Relaxed structures: Cr4ZnGeC2

In Cr4ZnGeC2, every Ge atom was replaced by Si or Sn. Each began in the structure of Cr4ZnGeC2, and the atoms and the lattice relaxed within its symmetry.

Cr4ZnSnC2 (P-6m2), held on the lattice of Cr4ZnGeC2, spin-polarized, relaxed in PBEsol (VASP):
{"group": "P-6m2", "cell": {"a": 2.854, "c": 12.212}, "sites": [["C", "2i", "2/3", "1/3", 0.258], ["Cr", "2g", 0, 0, 0.1749], ["Cr", "2h", "1/3", "2/3", 0.3392], ["Sn", "1c", "1/3", "2/3", 0], ["Zn", "1b", 0, 0, 0.5]]}
